Relaxed structures: ZnSiO3

The amount of Ge in ZnSiO3 was varied, by putting it in place of one Si atom in cells of 70, 40 and 20 atoms. In each cell the atoms and the lattice relaxed.

ZnSiO3 (R-3), relaxed in PBEsol+D3 (GPAW):
{"group": "R-3", "cell": {"a": 4.761, "c": 13.679}, "sites": [["O", "18f", 0.01, 0.381, 0.9271], ["Si", "6c", 0, 0, 0.3404], ["Zn", "6c", 0, 0, 0.1333]]}

Ge substituting for Si in ZnSiO3 (R-3), 12.5% Ge, relaxed in HSE06 (our DFT code):
{"group": "R3", "cell": {"a": 9.544, "c": 13.828}, "sites": [["Ge", "3a", 0, 0, 0.6574], ["O", "9b", 0.0044, 0.313, 0.0711], ["O", "9b", 0.0062, 0.8152, 0.0726], ["O", "9b", 0.0228, 0.8533, 0.7397], ["O", "9b", 0.0243, 0.6699, 0.5964], ["O", "9b", 0.0281, 0.1819, 0.591], ["O", "9b", 0.1489, 0.4791, 0.5964], ["O", "9b", 0.1619, 0.0202, 0.2621], ["O", "9b", 0.1712, 0.1458, 0.4051], ["Si", "3a", 0, 0, 0.3398], ["Si", "9b", 0.1662, 0.3335, 0.9943], ["Si", "9b", 0.1686, 0.8307, 0.673], ["Zn", "3a", 0, 0, 0.1315], ["Zn", "3a", 0, 0, 0.8684], ["Zn", "9b", 0.0019, 0.4999, 0.1309], ["Zn", "9b", 0.0039, 0.5041, 0.8685]]}

Ge substituting for Si in ZnSiO3 (R-3), 12.5% Ge, relaxed in PBEsol (our DFT code):
{"group": "R3", "cell": {"a": 9.575, "c": 13.774}, "sites": [["Ge", "3a", 0, 0, 0.6568], ["O", "9b", 0.0045, 0.3134, 0.0719], ["O", "9b", 0.0064, 0.8156, 0.0734], ["O", "9b", 0.0225, 0.8531, 0.7407], ["O", "9b", 0.0242, 0.6701, 0.5957], ["O", "9b", 0.028, 0.1827, 0.59], ["O", "9b", 0.1494, 0.4795, 0.5957], ["O", "9b", 0.1617, 0.0198, 0.2614], ["O", "9b", 0.1714, 0.1462, 0.4058], ["Si", "3a", 0, 0, 0.34], ["Si", "9b", 0.1662, 0.3335, 0.9941], ["Si", "9b", 0.1687, 0.8307, 0.6732], ["Zn", "3a", 0, 0, 0.1315], ["Zn", "3a", 0, 0, 0.8681], ["Zn", "9b", 0.0018, 0.4999, 0.1306], ["Zn", "9b", 0.004, 0.5044, 0.8687]]}

Ge substituting for Si in ZnSiO3 (R-3), 12.5% Ge, relaxed in r2SCAN (our DFT code):
{"group": "R3", "cell": {"a": 9.552, "c": 13.786}, "sites": [["Ge", "3a", 0, 0, 0.657], ["O", "9b", 0.0044, 0.3133, 0.0715], ["O", "9b", 0.0061, 0.8155, 0.0729], ["O", "9b", 0.0225, 0.8531, 0.7402], ["O", "9b", 0.0241, 0.6699, 0.596], ["O", "9b", 0.0278, 0.182, 0.5906], ["O", "9b", 0.1492, 0.4794, 0.596], ["O", "9b", 0.1619, 0.0199, 0.2618], ["O", "9b", 0.1712, 0.1461, 0.4054], ["Si", "3a", 0, 0, 0.3401], ["Si", "9b", 0.1662, 0.3335, 0.9939], ["Si", "9b", 0.1687, 0.8307, 0.6733], ["Zn", "3a", 0, 0, 0.1321], ["Zn", "3a", 0, 0, 0.8676], ["Zn", "9b", 0.0018, 0.4998, 0.1313], ["Zn", "9b", 0.0039, 0.5042, 0.868]]}

Ge substituting for Si in ZnSiO3 (R-3), 12.5% Ge, relaxed in r2SCAN+rVV10 (our DFT code):
{"group": "R3", "cell": {"a": 9.536, "c": 13.725}, "sites": [["Ge", "3a", 0, 0, 0.6568], ["O", "9b", 0.0045, 0.3133, 0.0718], ["O", "9b", 0.0061, 0.8155, 0.0732], ["O", "9b", 0.0226, 0.8532, 0.7406], ["O", "9b", 0.0241, 0.6701, 0.5957], ["O", "9b", 0.0276, 0.182, 0.5904], ["O", "9b", 0.1492, 0.4794, 0.5956], ["O", "9b", 0.1619, 0.0199, 0.2615], ["O", "9b", 0.1713, 0.1463, 0.4057], ["Si", "3a", 0, 0, 0.3404], ["Si", "9b", 0.1663, 0.3335, 0.9937], ["Si", "9b", 0.1687, 0.8308, 0.6735], ["Zn", "3a", 0, 0, 0.1325], ["Zn", "3a", 0, 0, 0.8672], ["Zn", "9b", 0.0015, 0.4997, 0.1316], ["Zn", "9b", 0.0038, 0.5042, 0.8677]]}

Ge substituting for Si in ZnSiO3 (R-3), 25% Ge, relaxed in HSE06 (our DFT code):
20
Lattice="-4.801 0 0 -2.4005 -4.1578 0 2.4005 -1.3859 9.2213" pbc="T T T"
Si -2.401 -1.386 0.099
O -5.398 -4.168 1.026
O -3.294 -2.591 1.026
O -0.91 -1.557 1.026
Zn -2.401 -4.158 1.82
Zn -4.801 -2.772 2.826
O -3.861 -4.322 3.629
O -1.813 -2.811 3.629
O -3.929 -1.182 3.629
Si -2.401 -1.386 4.522
Si -2.401 -4.158 4.697
O -0.875 -4.363 5.596
O -2.985 -2.734 5.596
O -0.941 -1.219 5.596
Zn 0 -2.772 6.42
Zn -2.401 -1.386 7.364
O -4.002 -3.95 8.202
O -1.42 -2.875 8.202
O 0.621 -1.491 8.202
Ge -2.401 -4.158 9.11

Ge substituting for Si in ZnSiO3 (R-3), 25% Ge, relaxed in PBEsol (our DFT code):
20
Lattice="-4.817 0 0 -2.4085 -4.1717 0 2.4085 -1.3906 9.1827" pbc="T T T"
Si -2.409 -1.391 0.104
O -5.418 -4.181 1.037
O -3.304 -2.601 1.037
O -0.912 -1.561 1.037
Zn -2.409 -4.172 1.811
Zn -4.817 -2.781 2.811
O -3.874 -4.332 3.603
O -1.815 -2.823 3.603
O -3.945 -1.188 3.603
Si -2.409 -1.391 4.499
Si -2.409 -4.172 4.679
O -0.875 -4.376 5.582
O -2.998 -2.741 5.582
O -0.944 -1.226 5.582
Zn 0 -2.781 6.387
Zn -2.409 -1.391 7.336
O -4.022 -3.964 8.156
O -1.422 -2.879 8.156
O 0.626 -1.501 8.156
Ge -2.409 -4.172 9.067

Ge substituting for Si in ZnSiO3 (R-3), 25% Ge, relaxed in r2SCAN (our DFT code):
20
Lattice="-4.805 0 0 -2.4025 -4.1612 0 2.4025 -1.3871 9.1922" pbc="T T T"
Si -2.402 -1.387 0.105
O -5.405 -4.171 1.03
O -3.295 -2.595 1.03
O -0.91 -1.556 1.03
Zn -2.402 -4.161 1.822
Zn -4.805 -2.774 2.806
O -3.865 -4.323 3.611
O -1.811 -2.814 3.611
O -3.934 -1.186 3.611
Si -2.402 -1.387 4.502
Si -2.402 -4.161 4.687
O -0.874 -4.365 5.583
O -2.99 -2.736 5.583
O -0.94 -1.221 5.583
Zn 0 -2.774 6.403
Zn -2.402 -1.387 7.336
O -4.008 -3.955 8.171
O -1.422 -2.874 8.171
O 0.624 -1.493 8.171
Ge -2.402 -4.161 9.077

Ge substituting for Si in ZnSiO3 (R-3), 25% Ge, relaxed in PBEsol+D3 (GPAW):
20
Lattice="-4.8167 0 0 -2.4084 -4.1714 0 2.4084 -1.3905 9.1271" pbc="T T T"
Si -2.408 -1.39 0.115
O -5.421 -4.176 1.042
O -3.306 -2.606 1.042
O -0.906 -1.56 1.042
Zn -2.408 -4.171 1.828
Zn -4.817 -2.781 2.762
O -3.874 -4.327 3.571
O -1.81 -2.825 3.571
O -3.949 -1.191 3.571
Si -2.408 -1.39 4.459
Si -2.408 -4.171 4.661
O -0.872 -4.374 5.557
O -3.002 -2.739 5.557
O -0.944 -1.23 5.557
Zn 0 -2.781 6.37
Zn -2.408 -1.39 7.267
O -4.026 -3.967 8.099
O -1.422 -2.873 8.099
O 0.632 -1.503 8.099
Ge -2.408 -4.171 9.003

Ge substituting for Si in ZnSiO3 (R-3), 25% Ge, relaxed in r2SCAN+rVV10 (our DFT code):
20
Lattice="-4.7968 0 0 -2.3984 -4.1542 0 2.3984 -1.3847 9.1511" pbc="T T T"
Si -2.398 -1.385 0.108
O -5.395 -4.163 1.031
O -3.29 -2.591 1.031
O -0.908 -1.554 1.031
Zn -2.398 -4.154 1.819
Zn -4.797 -2.769 2.786
O -3.859 -4.315 3.591
O -1.807 -2.809 3.591
O -3.928 -1.184 3.591
Si -2.398 -1.385 4.478
Si -2.398 -4.154 4.668
O -0.873 -4.357 5.562
O -2.985 -2.731 5.562
O -0.939 -1.22 5.562
Zn 0 -2.769 6.377
Zn -2.398 -1.385 7.298
O -4.002 -3.949 8.131
O -1.419 -2.868 8.131
O 0.624 -1.491 8.131
Ge -2.398 -4.154 9.033
